Relaxed structures: Hf3ZrN4

In Hf3ZrN4, one Zr atom in 4 was replaced by Ti or Ta. All runs used one cell of 32 atoms, in which the atoms and the lattice relaxed.

Ti substituting for Zr in Hf3ZrN4 (Pm-3m), 1 in 4, relaxed in PBE (VASP):
{"group": "Im-3m", "cell": {"a": 9.064}, "sites": [["Hf", "24h", 0, 0.2486, 0.2486], ["N", "8c", 0.25, 0.25, 0.25], ["N", "12d", 0, 0.25, 0.5], ["N", "12e", 0, 0, 0.2449], ["Ti", "2a", 0, 0, 0], ["Zr", "6b", 0, 0, 0.5]]}

Ta substituting for Zr in Hf3ZrN4 (Pm-3m), 1 in 4, relaxed in PBE (VASP):
{"group": "Im-3m", "cell": {"a": 9.076}, "sites": [["Hf", "24h", 0, 0.2494, 0.2494], ["N", "8c", 0.25, 0.25, 0.25], ["N", "12d", 0, 0.25, 0.5], ["N", "12e", 0, 0, 0.247], ["Ta", "2a", 0, 0, 0], ["Zr", "6b", 0, 0, 0.5]]}
